Relaxed structures: GeSi3O8

In GeSi3O8, every Ge atom was replaced by C, Ti, Zr or Sn. Each began in the structure of GeSi3O8, and the atoms and the lattice relaxed within its symmetry.

GeSi3O8 (C2/m), relaxed in revTPSS (VASP):
{"group": "C2/m", "cell": {"a": 8.517, "b": 5.497, "c": 4.274, "beta": 90.49}, "sites": [["Ge", "2b", 0, 0.5, 0], ["O", "4i", 0.1536, 0.5, 0.6761], ["O", "4i", 0.1558, 0, 0.6998], ["O", "8j", 0.0998, 0.2364, 0.1985], ["Si", "2a", 0, 0, 0], ["Si", "4f", 0.25, 0.25, 0.5]]}

GeSi3O8 (C2/m), relaxed in vdW-DF-C09 (SIESTA):
{"group": "C2/m", "cell": {"a": 8.494, "b": 5.542, "c": 4.267, "beta": 90.45}, "sites": [["Ge", "2b", 0, 0.5, 0], ["O", "4i", 0.153, 0.5, 0.6762], ["O", "4i", 0.1552, 0, 0.6998], ["O", "8j", 0.1, 0.2371, 0.1979], ["Si", "2a", 0, 0, 0], ["Si", "4f", 0.25, 0.25, 0.5]]}

CSi3O8 (C2/m), unstable to distortion according to a learned potential, relaxed in r2SCAN (VASP):
{"group": "C2/m", "cell": {"a": 8.506, "b": 5.109, "c": 4.202, "beta": 91.64}, "sites": [["C", "2b", 0, 0.5, 0], ["O", "4i", 0.1476, 0, 0.691], ["O", "4i", 0.1718, 0.5, 0.702], ["O", "8j", 0.0873, 0.2739, 0.1867], ["Si", "2a", 0, 0, 0], ["Si", "4f", 0.25, 0.25, 0.5]]}

CSi3O8 (C2/m), unstable to distortion according to a learned potential, relaxed in PBE (GPAW):
{"group": "C2/m", "cell": {"a": 8.771, "b": 5.133, "c": 4.297, "beta": 92.4}, "sites": [["C", "2b", 0, 0.5, 0], ["O", "4i", 0.1477, 0, 0.6927], ["O", "4i", 0.1791, 0.5, 0.702], ["O", "8j", 0.0841, 0.2787, 0.1856], ["Si", "2a", 0, 0, 0], ["Si", "4f", 0.25, 0.25, 0.5]]}

CSi3O8 (C2/m), unstable to distortion according to a learned potential, relaxed in revTPSS (VASP):
{"group": "C2/m", "cell": {"a": 8.567, "b": 5.132, "c": 4.216, "beta": 91.78}, "sites": [["C", "2b", 0, 0.5, 0], ["O", "4i", 0.1477, 0, 0.692], ["O", "4i", 0.1735, 0.5, 0.7056], ["O", "8j", 0.0864, 0.2747, 0.1886], ["Si", "2a", 0, 0, 0], ["Si", "4f", 0.25, 0.25, 0.5]]}

CSi3O8 (C2/m), unstable to distortion according to a learned potential, relaxed in vdW-DF-C09 (SIESTA):
{"group": "C2/m", "cell": {"a": 8.528, "b": 5.182, "c": 4.168, "beta": 91.51}, "sites": [["C", "2b", 0, 0.5, 0], ["O", "4i", 0.1489, 0, 0.6947], ["O", "4i", 0.1734, 0.5, 0.7139], ["O", "8j", 0.0853, 0.2747, 0.1939], ["Si", "2a", 0, 0, 0], ["Si", "4f", 0.25, 0.25, 0.5]]}

TiSi3O8 (C2/m), relaxed in PBE (GPAW):
{"group": "C2/m", "cell": {"a": 8.659, "b": 5.575, "c": 4.353, "beta": 90.8}, "sites": [["O", "4i", 0.1551, 0.5, 0.6686], ["O", "4i", 0.1554, 0, 0.7039], ["O", "8j", 0.1003, 0.2331, 0.1999], ["Si", "2a", 0, 0, 0], ["Si", "4f", 0.25, 0.25, 0.5], ["Ti", "2b", 0, 0.5, 0]]}

TiSi3O8 (C2/m), relaxed in revTPSS (VASP):
{"group": "C2/m", "cell": {"a": 8.571, "b": 5.558, "c": 4.315, "beta": 90.89}, "sites": [["O", "4i", 0.1544, 0.5, 0.6665], ["O", "4i", 0.1553, 0, 0.7056], ["O", "8j", 0.1011, 0.2311, 0.2012], ["Si", "2a", 0, 0, 0], ["Si", "4f", 0.25, 0.25, 0.5], ["Ti", "2b", 0, 0.5, 0]]}

TiSi3O8 (C2/m), relaxed in vdW-DF-C09 (SIESTA):
{"group": "C2/m", "cell": {"a": 8.551, "b": 5.574, "c": 4.307, "beta": 90.82}, "sites": [["O", "4i", 0.1537, 0.5, 0.6692], ["O", "4i", 0.1546, 0, 0.7049], ["O", "8j", 0.1009, 0.2336, 0.1999], ["Si", "2a", 0, 0, 0], ["Si", "4f", 0.25, 0.25, 0.5], ["Ti", "2b", 0, 0.5, 0]]}

ZrSi3O8 (C2/m), unstable to distortion according to a learned potential, relaxed in r2SCAN (VASP):
{"group": "C2/m", "cell": {"a": 8.545, "b": 5.768, "c": 4.357, "beta": 92.87}, "sites": [["O", "4i", 0.1537, 0.5, 0.6442], ["O", "4i", 0.1616, 0, 0.7213], ["O", "8j", 0.101, 0.2165, 0.2102], ["Si", "2a", 0, 0, 0], ["Si", "4f", 0.25, 0.25, 0.5], ["Zr", "2b", 0, 0.5, 0]]}

ZrSi3O8 (C2/m), unstable to distortion according to a learned potential, relaxed in revTPSS (VASP):
{"group": "C2/m", "cell": {"a": 8.572, "b": 5.8, "c": 4.374, "beta": 92.87}, "sites": [["O", "4i", 0.1533, 0.5, 0.644], ["O", "4i", 0.1626, 0, 0.7231], ["O", "8j", 0.1003, 0.2164, 0.211], ["Si", "2a", 0, 0, 0], ["Si", "4f", 0.25, 0.25, 0.5], ["Zr", "2b", 0, 0.5, 0]]}

ZrSi3O8 (C2/m), unstable to distortion according to a learned potential, relaxed in vdW-DF-C09 (SIESTA):
{"group": "C2/m", "cell": {"a": 8.547, "b": 5.828, "c": 4.369, "beta": 92.83}, "sites": [["O", "4i", 0.1526, 0.5, 0.6458], ["O", "4i", 0.1635, 0, 0.7248], ["O", "8j", 0.0993, 0.2173, 0.2115], ["Si", "2a", 0, 0, 0], ["Si", "4f", 0.25, 0.25, 0.5], ["Zr", "2b", 0, 0.5, 0]]}

SnSi3O8 (C2/m), relaxed in revTPSS (VASP):
{"group": "C2/m", "cell": {"a": 8.593, "b": 5.696, "c": 4.369, "beta": 91.72}, "sites": [["O", "4i", 0.153, 0.5, 0.6497], ["O", "4i", 0.1583, 0, 0.71], ["O", "8j", 0.1028, 0.2212, 0.2042], ["Si", "2a", 0, 0, 0], ["Si", "4f", 0.25, 0.25, 0.5], ["Sn", "2b", 0, 0.5, 0]]}

SnSi3O8 (C2/m), relaxed in vdW-DF-C09 (SIESTA):
{"group": "C2/m", "cell": {"a": 8.575, "b": 5.758, "c": 4.379, "beta": 91.65}, "sites": [["O", "4i", 0.1518, 0.5, 0.6459], ["O", "4i", 0.1576, 0, 0.7103], ["O", "8j", 0.1036, 0.2203, 0.2035], ["Si", "2a", 0, 0, 0], ["Si", "4f", 0.25, 0.25, 0.5], ["Sn", "2b", 0, 0.5, 0]]}

TiSi3O8 (C2/m), held on the lattice of GeSi3O8, relaxed in PBE (GPAW):
{"group": "C2/m", "cell": {"a": 8.601, "b": 5.518, "c": 4.312, "beta": 90.44}, "sites": [["O", "4i", 0.1548, 0.5, 0.6695], ["O", "4i", 0.155, 0, 0.7052], ["O", "8j", 0.1007, 0.2332, 0.2012], ["Si", "2a", 0, 0, 0], ["Si", "4f", 0.25, 0.25, 0.5], ["Ti", "2b", 0, 0.5, 0]]}

TiSi3O8 (C2/m), held on the lattice of GeSi3O8, relaxed in revTPSS (VASP):
{"group": "C2/m", "cell": {"a": 8.517, "b": 5.497, "c": 4.274, "beta": 90.49}, "sites": [["O", "4i", 0.1543, 0.5, 0.6673], ["O", "4i", 0.1549, 0, 0.7068], ["O", "8j", 0.1015, 0.2312, 0.2024], ["Si", "2a", 0, 0, 0], ["Si", "4f", 0.25, 0.25, 0.5], ["Ti", "2b", 0, 0.5, 0]]}

TiSi3O8 (C2/m), held on the lattice of GeSi3O8, relaxed in vdW-DF-C09 (SIESTA):
{"group": "C2/m", "cell": {"a": 8.495, "b": 5.542, "c": 4.267, "beta": 90.44}, "sites": [["O", "4i", 0.1536, 0.5, 0.6696], ["O", "4i", 0.1542, 0, 0.706], ["O", "8j", 0.1012, 0.2336, 0.2009], ["Si", "2a", 0, 0, 0], ["Si", "4f", 0.25, 0.25, 0.5], ["Ti", "2b", 0, 0.5, 0]]}
